Computed properties of ZnCd4S4Te (I-4)

ZnCd4S4Te was modelled from Zn5S4Te (I-4; itself made from ZnS by substitution) by replacing 80% of the Zn by Mg in an ordered pattern, then replacing Mg by Cd.

We optimised the atoms and lattice with plane-wave r2SCAN in our DFT code, keeping the symmetry. For comparison we relaxed it with the hybrid HSE06 (our DFT code) and PBEsol (our DFT code).

Computing times, on virtual CPUs of a shared AMD EPYC server
Method | k-points | One run
r2SCAN (our DFT code) | 6×6×6 | 2 min on 1 CPU
PBEsol (our DFT code) | 6×6×6 | 69 s on 1 CPU
rSCAN (VASP) | 6×6×6 | not given
mBEEF (VASP) | 6×6×6 | not given
HSE06 (our DFT code) | 6×6×6 | 91 s on 8 CPUs
HSE06 (VASP) | 4×4×4 | not given
One run is the wall time to compute the 10-atom cell from scratch, at fixed geometry with those k-points, plus any analysis of its bands, orbitals and charges, which differs between methods.

Spin-orbit coupling is left out of the properties listed below, though the crystal holds Te. The formation energy's elemental references include the S8 molecule.

Property | r2SCAN | HSE06 | PBEsol
Band gap (eV) | 1.51 | 2.00 | 0.98
Formation energy (eV/atom) | −0.778 | −0.754 | −0.601
Volume per atom (Å³) | 25.69 | 25.88 | 25.02
Bulk modulus (GPa) | n/a | 57 | 59
Harmonic-mean electron mass (m_e) | 0.140 | 0.151 | 0.103
Harmonic-mean hole mass (m_e) | 0.35 | 0.38 | 0.26

In r2SCAN the gap is direct; the valence edge is mainly S p and Te p; the conduction edge is mainly Cd s and S s.

At 0 K, r2SCAN finds no imaginary vibration at the zone centre.

data_ZnCd4S4Te
_symmetry_space_group_name_H-M 'I-4'
_symmetry_Int_Tables_number 82
_cell_length_a 9.33
_cell_length_b 9.33
_cell_length_c 5.903
_cell_angle_alpha 90
_cell_angle_beta 90
_cell_angle_gamma 90
loop_
_atom_site_label
_atom_site_fract_x
_atom_site_fract_y
_atom_site_fract_z
S1 0.4081 0.3163 0.2665
Cd1 0.6109 0.2173 0.0248
Zn1 0 0 0
Te1 0 0.5 0.25

Zn has 4 S at 2.36 Å; Cd has 3 S at 2.54 to 2.57 and 1 Te at 2.79 Å.